Relaxed structures: In2GeSTe2

In In2GeSTe2, every In atom was replaced by Li, Ag or Au. Each began in the structure of In2GeSTe2, and the atoms and the lattice relaxed within its symmetry.

In2GeSTe2 (P3m1), relaxed in LDA (GPAW) (doubtful: it relaxed to a cell whose proportions differ from the given one's by over 8%):
{"group": "P3m1", "cell": {"a": 4.12, "c": 10.065}, "sites": [["Ge", "1b", "1/3", "2/3", 0.9795], ["In", "1a", 0, 0, 0.3332], ["In", "1c", "2/3", "1/3", 0.6996], ["S", "1a", 0, 0, 0.8368], ["Te", "1b", "1/3", "2/3", 0.5126], ["Te", "1c", "2/3", "1/3", 0.1383]]}

Li2GeSTe2 (P3m1), unstable to distortion according to a learned potential, relaxed in PBEsol (our DFT code):
{"group": "P3m1", "cell": {"a": 3.653, "c": 10.913}, "sites": [["Ge", "1b", "1/3", "2/3", 0.9701], ["Li", "1a", 0, 0, 0.3318], ["Li", "1c", "2/3", "1/3", 0.7019], ["S", "1a", 0, 0, 0.8368], ["Te", "1b", "1/3", "2/3", 0.5104], ["Te", "1c", "2/3", "1/3", 0.149]]}

Li2GeSTe2 (P3m1), unstable to distortion according to a learned potential, relaxed in r2SCAN+SOC (our DFT code):
{"group": "P3m1", "cell": {"a": 3.738, "c": 10.886}, "sites": [["Ge", "1b", "1/3", "2/3", 0.9731], ["Li", "1a", 0, 0, 0.3299], ["Li", "1c", "2/3", "1/3", 0.705], ["S", "1a", 0, 0, 0.8386], ["Te", "1b", "1/3", "2/3", 0.5086], ["Te", "1c", "2/3", "1/3", 0.1448]]}

Li2GeSTe2 (P3m1), unstable to distortion according to a learned potential, relaxed in HSE06 (our DFT code):
{"group": "P3m1", "cell": {"a": 3.678, "c": 10.951}, "sites": [["Ge", "1b", "1/3", "2/3", 0.9717], ["Li", "1a", 0, 0, 0.3298], ["Li", "1c", "2/3", "1/3", 0.7044], ["S", "1a", 0, 0, 0.838], ["Te", "1b", "1/3", "2/3", 0.5091], ["Te", "1c", "2/3", "1/3", 0.1471]]}

Ag2GeSTe2 (P3m1), unstable to distortion according to a learned potential, relaxed in PBEsol (our DFT code):
{"group": "P3m1", "cell": {"a": 3.923, "c": 9.822}, "sites": [["Ag", "1a", 0, 0, 0.3331], ["Ag", "1c", "2/3", "1/3", 0.6914], ["Ge", "1b", "1/3", "2/3", 0.9765], ["S", "1a", 0, 0, 0.8341], ["Te", "1b", "1/3", "2/3", 0.5114], ["Te", "1c", "2/3", "1/3", 0.1536]]}

Ag2GeSTe2 (P3m1), unstable to distortion according to a learned potential, relaxed in r2SCAN+SOC (our DFT code):
{"group": "P3m1", "cell": {"a": 3.964, "c": 10.063}, "sites": [["Ag", "1a", 0, 0, 0.3328], ["Ag", "1c", "2/3", "1/3", 0.6905], ["Ge", "1b", "1/3", "2/3", 0.9783], ["S", "1a", 0, 0, 0.8378], ["Te", "1b", "1/3", "2/3", 0.5104], ["Te", "1c", "2/3", "1/3", 0.1502]]}

Ag2GeSTe2 (P3m1), unstable to distortion according to a learned potential, relaxed in HSE06 (our DFT code):
{"group": "P3m1", "cell": {"a": 3.9, "c": 10.34}, "sites": [["Ag", "1a", 0, 0, 0.332], ["Ag", "1c", "2/3", "1/3", 0.6903], ["Ge", "1b", "1/3", "2/3", 0.9795], ["S", "1a", 0, 0, 0.8442], ["Te", "1b", "1/3", "2/3", 0.5096], ["Te", "1c", "2/3", "1/3", 0.1444]]}

Au2GeSTe2 (P3m1), unstable to distortion according to a learned potential, relaxed in PBEsol (our DFT code):
{"group": "P3m1", "cell": {"a": 3.968, "c": 9.514}, "sites": [["Au", "1a", 0, 0, 0.3353], ["Au", "1c", "2/3", "1/3", 0.6876], ["Ge", "1b", "1/3", "2/3", 0.9741], ["S", "1a", 0, 0, 0.8306], ["Te", "1b", "1/3", "2/3", 0.5126], ["Te", "1c", "2/3", "1/3", 0.1598]]}

Au2GeSTe2 (P3m1), unstable to distortion according to a learned potential, relaxed in LDA (GPAW):
{"group": "P3m1", "cell": {"a": 3.939, "c": 9.433}, "sites": [["Au", "1a", 0, 0, 0.3346], ["Au", "1c", "2/3", "1/3", 0.6869], ["Ge", "1b", "1/3", "2/3", 0.9747], ["S", "1a", 0, 0, 0.8318], ["Te", "1b", "1/3", "2/3", 0.5122], ["Te", "1c", "2/3", "1/3", 0.1598]]}

Au2GeSTe2 (P3m1), unstable to distortion according to a learned potential, relaxed in r2SCAN+SOC (our DFT code):
{"group": "P3m1", "cell": {"a": 3.999, "c": 9.66}, "sites": [["Au", "1a", 0, 0, 0.3358], ["Au", "1c", "2/3", "1/3", 0.6845], ["Ge", "1b", "1/3", "2/3", 0.9764], ["S", "1a", 0, 0, 0.8316], ["Te", "1b", "1/3", "2/3", 0.5118], ["Te", "1c", "2/3", "1/3", 0.1599]]}

Au2GeSTe2 (P3m1), unstable to distortion according to a learned potential, relaxed in HSE06 (our DFT code):
{"group": "P3m1", "cell": {"a": 3.986, "c": 9.663}, "sites": [["Au", "1a", 0, 0, 0.3346], ["Au", "1c", "2/3", "1/3", 0.6856], ["Ge", "1b", "1/3", "2/3", 0.9762], ["S", "1a", 0, 0, 0.8334], ["Te", "1b", "1/3", "2/3", 0.5111], ["Te", "1c", "2/3", "1/3", 0.1591]]}

Au2GeSTe2 (P3m1), held on the lattice of In2GeSTe2, relaxed in r2SCAN (our DFT code) (doubtful: a control may not isolate what it is meant to, or may not be quite as described):
{"group": "P3m1", "cell": {"a": 4.158, "c": 10.958}, "sites": [["Au", "1a", 0, 0, 0.3489], ["Au", "1c", "2/3", "1/3", 0.6463], ["Ge", "1b", "1/3", "2/3", 0.9443], ["S", "1a", 0, 0, 0.8425], ["Te", "1b", "1/3", "2/3", 0.5033], ["Te", "1c", "2/3", "1/3", 0.2147]]}

Au2GeSTe2 (P3m1), held on the lattice of In2GeSTe2, relaxed in PBEsol (our DFT code) (doubtful: a control may not isolate what it is meant to, or may not be quite as described):
{"group": "P3m1", "cell": {"a": 4.162, "c": 10.237}, "sites": [["Au", "1a", 0, 0, 0.3423], ["Au", "1c", "2/3", "1/3", 0.6673], ["Ge", "1b", "1/3", "2/3", 0.9527], ["S", "1a", 0, 0, 0.8349], ["Te", "1b", "1/3", "2/3", 0.5071], ["Te", "1c", "2/3", "1/3", 0.1957]]}

Au2GeSTe2 (P3m1), held on the lattice of In2GeSTe2, relaxed in r2SCAN+SOC (our DFT code) (doubtful: a control may not isolate what it is meant to, or may not be quite as described):
{"group": "P3m1", "cell": {"a": 4.157, "c": 10.963}, "sites": [["Au", "1a", 0, 0, 0.3495], ["Au", "1c", "2/3", "1/3", 0.6459], ["Ge", "1b", "1/3", "2/3", 0.9427], ["S", "1a", 0, 0, 0.8409], ["Te", "1b", "1/3", "2/3", 0.5048], ["Te", "1c", "2/3", "1/3", 0.2162]]}

Au2GeSTe2 (P3m1), held on the lattice of In2GeSTe2, relaxed in HSE06 (our DFT code) (doubtful: a control may not isolate what it is meant to, or may not be quite as described):
{"group": "P3m1", "cell": {"a": 4.131, "c": 11.167}, "sites": [["Au", "1a", 0, 0, 0.3428], ["Au", "1c", "2/3", "1/3", 0.6334], ["Ge", "1b", "1/3", "2/3", 0.957], ["S", "1a", 0, 0, 0.8588], ["Te", "1b", "1/3", "2/3", 0.4943], ["Te", "1c", "2/3", "1/3", 0.2137]]}
